InPO4 (I41/amd)

InPO4 was modelled from LuPO4 (I41/amd) by replacing Lu by In.

How was it computed?
VASP relaxed the cell in PBEsol, with PBE PAW potentials (O, P, In_d), a 520 eV cutoff, Gaussian smearing of 0.02 eV, at least 30 steps in each loop of a response to a field. That geometry also served for the hybrid HSE06@PBE (GPAW). A copy was also relaxed with the machine-learned potential MACE-MPA-0+D3(BJ).

Computing times, on virtual CPUs of a shared Intel Xeon server
Method | k-points | One run
PBEsol (VASP) | 6×6×6 | not given
r2SCAN (VASP) | 6×6×6 | not given
HSE06@PBE (GPAW) | 3×3×3 | 5.4 min on 4 CPUs
MACE-MPA-0+D3(BJ) | n/a | under 1 s on 1 CPU
One run is the wall time to compute the 12-atom cell from scratch, at fixed geometry with those k-points, plus any analysis of its bands, orbitals and charges, which differs between methods.

The formation energy's elemental references include orthorhombic P.

Where are the atoms?
The crystal is tetragonal (I41/amd). Its primitive cell in extended XYZ format, in Å:
12
Lattice="-3.354 3.354 2.9526 3.354 -3.354 2.9526 3.354 3.354 -2.9526" pbc="T T T"
O 0 1.194 1.961
O 2.16 0 0.485
O 4.548 0 0.485
O 3.354 2.16 -0.991
O 1.194 0 3.944
O 3.354 -1.194 2.468
O 3.354 1.194 2.468
O 2.16 3.354 0.991
P 3.354 0 1.476
P 0 0 2.953
In 0 0 0
In 0 3.354 1.476

What is known of its stability?
At 0 K, PBEsol finds no imaginary vibration at the zone centre.

What does the calculation predict?
Property | Method and value
Band gap (eV) | PBEsol gives 3.10, HSE06@PBE gives 5.07
Formation energy (eV/atom) | PBEsol gives −2.075, MACE-MPA-0+D3(BJ) gives −2.214
Volume per atom (Å³) | PBEsol gives 11.07, MACE-MPA-0+D3(BJ) gives 11.21
Mean static permittivity | PBEsol gives 9.7

In PBEsol the gap is direct; the valence edge is mainly O p; the conduction edge is mainly In s and O s.

What has been measured?
A sample of this composition has been made, with a cell that fits Cmcm (quoted by Aviles-Coronado et al., 2026).